Relaxed structures: ZrTaSi2

In ZrTaSi2, every Ta atom was replaced by Nb or Mo. Each began in the structure of ZrTaSi2, and the atoms and the lattice relaxed within its symmetry.

ZrNbSi2 (R-3m), relaxed in r2SCAN:
{"group": "R-3m", "cell": {"a": 3.706, "c": 18.399}, "sites": [["Nb", "3a", 0, 0, 0], ["Si", "6c", 0, 0, 0.2544], ["Zr", "3b", 0, 0, 0.5]]}

ZrMoSi2 (R-3m), unstable to distortion according to a learned potential, relaxed in PBEsol:
{"group": "R-3m", "cell": {"a": 3.658, "c": 17.556}, "sites": [["Mo", "3a", 0, 0, 0], ["Si", "6c", 0, 0, 0.2583], ["Zr", "3b", 0, 0, 0.5]]}

ZrMoSi2 (R-3m), unstable to distortion according to a learned potential, relaxed in r2SCAN:
{"group": "R-3m", "cell": {"a": 3.664, "c": 17.937}, "sites": [["Mo", "3a", 0, 0, 0], ["Si", "6c", 0, 0, 0.258], ["Zr", "3b", 0, 0, 0.5]]}

ZrMoSi2 (R-3m), held on the lattice of ZrTaSi2, relaxed in PBEsol:
{"group": "R-3m", "cell": {"a": 3.686, "c": 18.096}, "sites": [["Mo", "3a", 0, 0, 0], ["Si", "6c", 0, 0, 0.2584], ["Zr", "3b", 0, 0, 0.5]]}

ZrMoSi2 (R-3m), held on the lattice of ZrTaSi2, relaxed in r2SCAN:
{"group": "R-3m", "cell": {"a": 3.716, "c": 18.257}, "sites": [["Mo", "3a", 0, 0, 0], ["Si", "6c", 0, 0, 0.2583], ["Zr", "3b", 0, 0, 0.5]]}
